Relaxed structures: Fe2AlGe

In Fe2AlGe, one Ge atom in 8 was replaced by Si or Sb. All runs used one cell of 32 atoms, in which the atoms and the lattice relaxed.

Fe2AlGe (Fm-3m), spin-polarized, relaxed in r2SCAN:
{"group": "Fm-3m", "cell": {"a": 5.66}, "sites": [["Al", "4a", 0, 0, 0], ["Fe", "8c", 0.25, 0.25, 0.25], ["Ge", "4b", 0, 0, 0.5]]}

Fe2AlGe (Fm-3m), spin-polarized, relaxed in r2SCAN+rVV10:
{"group": "Fm-3m", "cell": {"a": 5.647}, "sites": [["Al", "4a", 0, 0, 0], ["Fe", "8c", 0.25, 0.25, 0.25], ["Ge", "4b", 0, 0, 0.5]]}

Si substituting for Ge in Fe2AlGe (Fm-3m), 1 in 8, spin-polarized, relaxed in r2SCAN:
{"group": "Fm-3m", "cell": {"a": 11.294}, "sites": [["Al", "8c", 0.25, 0.25, 0.25], ["Al", "24e", 0, 0, 0.2513], ["Fe", "32f", 0.1239, 0.1239, 0.3761], ["Fe", "32f", 0.125, 0.125, 0.125], ["Ge", "4a", 0, 0, 0], ["Ge", "24d", 0, 0.25, 0.25], ["Si", "4b", 0, 0, 0.5]]}

Si substituting for Ge in Fe2AlGe (Fm-3m), 1 in 8, spin-polarized, relaxed in PBEsol:
{"group": "Fm-3m", "cell": {"a": 11.284}, "sites": [["Al", "8c", 0.25, 0.25, 0.25], ["Al", "24e", 0, 0, 0.2512], ["Fe", "32f", 0.1239, 0.1239, 0.3761], ["Fe", "32f", 0.125, 0.125, 0.125], ["Ge", "4a", 0, 0, 0], ["Ge", "24d", 0, 0.25, 0.25], ["Si", "4b", 0, 0, 0.5]]}

Si substituting for Ge in Fe2AlGe (Fm-3m), 1 in 8, spin-polarized, relaxed in r2SCAN+rVV10:
{"group": "Fm-3m", "cell": {"a": 11.268}, "sites": [["Al", "8c", 0.25, 0.25, 0.25], ["Al", "24e", 0, 0, 0.2513], ["Fe", "32f", 0.1239, 0.1239, 0.3761], ["Fe", "32f", 0.125, 0.125, 0.125], ["Ge", "4a", 0, 0, 0], ["Ge", "24d", 0, 0.25, 0.25], ["Si", "4b", 0, 0, 0.5]]}

Sb substituting for Ge in Fe2AlGe (Fm-3m), 1 in 8, spin-polarized, relaxed in r2SCAN:
{"group": "Fm-3m", "cell": {"a": 11.384}, "sites": [["Al", "8c", 0.25, 0.25, 0.25], ["Al", "24e", 0, 0, 0.247], ["Fe", "32f", 0.1251, 0.1251, 0.1251], ["Fe", "32f", 0.127, 0.127, 0.373], ["Ge", "4a", 0, 0, 0], ["Ge", "24d", 0, 0.25, 0.25], ["Sb", "4b", 0, 0, 0.5]]}

Sb substituting for Ge in Fe2AlGe (Fm-3m), 1 in 8, spin-polarized, relaxed in PBEsol:
{"group": "Fm-3m", "cell": {"a": 11.373}, "sites": [["Al", "8c", 0.25, 0.25, 0.25], ["Al", "24e", 0, 0, 0.247], ["Fe", "32f", 0.1251, 0.1251, 0.1251], ["Fe", "32f", 0.1271, 0.1271, 0.3729], ["Ge", "4a", 0, 0, 0], ["Ge", "24d", 0, 0.25, 0.25], ["Sb", "4b", 0, 0, 0.5]]}

Sb substituting for Ge in Fe2AlGe (Fm-3m), 1 in 8, spin-polarized, relaxed in r2SCAN+rVV10:
{"group": "Fm-3m", "cell": {"a": 11.357}, "sites": [["Al", "8c", 0.25, 0.25, 0.25], ["Al", "24e", 0, 0, 0.247], ["Fe", "32f", 0.1251, 0.1251, 0.1251], ["Fe", "32f", 0.127, 0.127, 0.373], ["Ge", "4a", 0, 0, 0], ["Ge", "24d", 0, 0.25, 0.25], ["Sb", "4b", 0, 0, 0.5]]}
